Relaxed structures: InGa3As4

In InGa3As4, a fraction x of the In atoms was replaced by Al. Every composition used one cell of 16 atoms with 2 of these sites, and the atoms and the lattice relaxed.

InGa3As4 (P-4m2), relaxed in LDA (VASP):
{"group": "P-4m2", "cell": {"a": 4.037, "c": 11.473}, "sites": [["As", "2g", 0, 0.5, 0.14], ["As", "2g", 0, 0.5, 0.6203], ["Ga", "1d", 0, 0, 0.5], ["Ga", "2f", 0.5, 0.5, 0.2592], ["In", "1a", 0, 0, 0]]}

AlGa3As4 (P-4m2), relaxed in LDA (VASP):
{"group": "P-4m2", "cell": {"a": 3.976, "c": 11.232}, "sites": [["Al", "1a", 0, 0, 0], ["As", "2g", 0, 0.5, 0.1257], ["As", "2g", 0, 0.5, 0.6246], ["Ga", "1d", 0, 0, 0.5], ["Ga", "2f", 0.5, 0.5, 0.2508]]}
